Hexagonal RbCsSc2Se4 from first principles

RbCsSc2Se4 was derived from RbKSc2S4 (P-6m2) by replacing K by Cs, then replacing S by Se.

Method
r2SCAN: meta-GGA DFT (our DFT code), gave the structure
G0W0@PBEsol: many-body GW (VASP), at the r2SCAN geometry
PBEsol: plane-wave DFT (our DFT code), relaxed for itself

Computing times, on virtual CPUs of a shared AMD EPYC server
Method | k-points | One run
r2SCAN (our DFT code) | 8×8×2 | 61 s on 1 CPU
PBEsol (our DFT code) | 8×8×2 | 27 s on 1 CPU
rSCAN (GPAW) | 8×8×2 | not given
mTASK (VASP) | 8×8×2 | not given
HSE06 (VASP) | 4×4×1 | not given
MN12-SX (VASP) | 4×4×1 | not given
G0W0@PBEsol (VASP) | 6×6×1 | not given
evGW@r2SCAN (VASP) | 4×4×1 | not given
G0W0+BSE (VASP) | 9×9×2 | not given
One run is the wall time to compute the 8-atom cell from scratch, at fixed geometry with those k-points, plus any analysis of its bands, orbitals and charges, which differs between methods. The time of a method with +BSE in its name includes its semilocal bands and screening, but not the run whose gap it borrows.

The G0W0@PBEsol gap is rough, as its basis and k-mesh aren't fully converged.

Structure
The crystal is hexagonal (P-6m2). Its primitive cell in extended XYZ format, in Å:
8
Lattice="4.0292 0 0 -2.0146 3.4894 0 0 0 16.1476" pbc="T T T"
Se 0 0 5.404
Se 0 0 10.744
Se 0 2.326 2.469
Se 0 2.326 13.679
Cs 0 2.326 8.074
Sc 2.015 1.163 3.937
Sc 2.015 1.163 12.211
Rb 0 0 0

Properties
Property | r2SCAN | G0W0@PBEsol | PBEsol
Band gap (eV) | 1.76 | 2.75 | 1.26
Formation energy (eV/atom) | −1.856 | n/a | −1.610
Volume per atom (Å³) | 28.38 | n/a | 27.26
Mean static permittivity | 13.7 | n/a | 15.2
Bulk modulus (GPa) | n/a | n/a | 43
Harmonic-mean electron mass (m_e) | 0.649 | n/a | 0.574

In r2SCAN the gap is indirect; the valence edge is mainly Se p; the conduction edge is mainly Sc d. evGW@r2SCAN tends to overestimate gaps. The self-consistent evGW@r2SCAN in the program VASP gives a band gap of 3.46 eV. Local-orbital LDA in the program CP2K disagrees on the harmonic-mean electron mass, giving 1.663 m_e. mTASK in the program VASP disagrees on the harmonic-mean electron mass, giving 0.832 m_e. Excitons were added by the Bethe-Salpeter equation (G0W0+BSE, in VASP), on r2SCAN bands moved rigidly to the gap of G0W0@PBEsol. In tests, such excitons' binding energies lay 10 to 90% above those of published calculations. The ions are held still. In a polar crystal their screening weakens the real binding, at times severalfold if it is well under 1 eV. The equation's k-mesh and limited bands can put its refractive index 5% off, or 10% near the absorption edge. Too narrow a borrowed gap puts the excitons too low by as much, and an index too high. In G0W0+BSE, the lowest direct exciton's binding energy is 0.45 eV, the lowest bright exciton's energy is 3.01 eV and the mean refractive index at 589 nm is 2.67. The binding energy counts from the smallest direct gap, and that exciton is dark or weak.

Stability
At 0 K, r2SCAN finds no imaginary vibration at the zone centre.